Relaxed structures: HfZrSe3Te

In a sheet of HfZrSe3Te, every Zr atom was replaced by Ti or Nb. Each began in the structure of HfZrSe3Te, and the atoms and the in-plane lattice relaxed within its symmetry.

A sheet of HfTiSe3Te, relaxed in PBEsol (GPAW):
6
Lattice="6.3309 0 0 0 3.6179 0 0 0 16.393" pbc="T T F"
Se 4.149 0 6.525
Se 1.144 1.809 6.509
Hf 6.291 0 8.021
Ti 3.196 1.809 8.028
Se 5.225 1.809 9.619
Te 2.154 0 9.874

A sheet of HfNbSe3Te, relaxed in PBEsol (GPAW):
6
Lattice="6.2461 0 0 0 3.5798 0 0 0 16.4405" pbc="T T F"
Se 4.118 0 6.466
Se 1.089 1.79 6.471
Hf 6.211 0 8.05
Nb 3.147 1.79 8.069
Se 5.19 1.79 9.699
Te 2.106 0 9.956

A sheet of HfTiSe3Te, held on the lattice of HfZrSe3Te, relaxed in PBEsol (GPAW):
6
Lattice="6.523 0 0 0 3.7435 0 0 0 16.4628" pbc="T T F"
Se 4.268 0 6.635
Se 1.173 1.872 6.62
Hf 6.482 0 8.074
Ti 3.299 1.872 8.076
Se 5.386 1.872 9.617
Te 2.222 0 9.872
